Orthorhombic Ba2MgAs2 from first principles

The starting structure is a calculated one from the Open Quantum Materials Database.

Method
HSE06: hybrid DFT (our DFT code), gave the structure
r2SCAN: meta-GGA DFT (our DFT code), relaxed for itself
r2SCAN+SOC: meta-GGA DFT (our DFT code), at the HSE06 geometry
MACE-MPA-0: machine-learned potential, relaxed for itself

Computing times, on virtual CPUs of a shared AMD EPYC server
Method | k-points | One run
HSE06 (our DFT code) | 6×3×6 | 2.7 min on 6 CPUs
HSE06 (VASP) | 4×2×4 | not given
r2SCAN (our DFT code) | 6×3×6 | 2.1 min on 2 CPUs
r2SCAN+SOC (our DFT code) | 6×3×6 | 2.8 min on 2 CPUs
SCAN+rVV10 (VASP) | 6×3×6 | not given
HSE12s (VASP) | 4×2×4 | not given
MACE-MPA-0 | n/a | under 1 s on 1 CPU
One run is the wall time to compute the 10-atom cell from scratch, at fixed geometry with those k-points, plus any analysis of its bands, orbitals and charges, which differs between methods. Semilocal runs correct the energies, forces and stresses of HSE06 (VASP) and HSE12s (VASP) for a coarse k-mesh, and a single run's time leaves them out.

Structure
data_Ba2MgAs2
_symmetry_space_group_name_H-M 'Cmc21'
_symmetry_Int_Tables_number 36
_cell_length_a 4.591
_cell_length_b 17.367
_cell_length_c 8.191
_cell_angle_alpha 90
_cell_angle_beta 90
_cell_angle_gamma 90
loop_
_atom_site_label
_atom_site_fract_x
_atom_site_fract_y
_atom_site_fract_z
Mg1 0 0.5925 0.3556
As1 0 0.1675 0.2825
As2 0 0.443 0.1951
Ba1 0 0.041 0.9992
Ba2 0 0.2043 0.6662

Properties
Property | Method and value
Band gap (eV) | HSE06 gives 1.48, r2SCAN gives 1.21, r2SCAN+SOC gives 1.18
Formation energy (eV/atom) | HSE06 gives −1.213, r2SCAN gives −1.272, MACE-MPA-0 gives −1.025
Volume per atom (Å³) | HSE06 gives 32.66, r2SCAN gives 32.76, MACE-MPA-0 gives 33.29
Bulk modulus (GPa) | MACE-MPA-0 gives 33
Harmonic-mean electron mass (m_e) | r2SCAN gives 0.433, r2SCAN+SOC gives 0.434
Harmonic-mean hole mass (m_e) | r2SCAN gives 0.46, r2SCAN+SOC gives 0.43
Shear modulus (GPa) | MACE-MPA-0 gives 18

In HSE06 the gap is nearly direct; the valence edge is mainly As p. Local-orbital PBEsol in the program GPAW disagrees on the band gap, giving 0.77 eV.

Stability
At 0 K, PBEsol in our DFT code finds no imaginary vibration at the zone centre.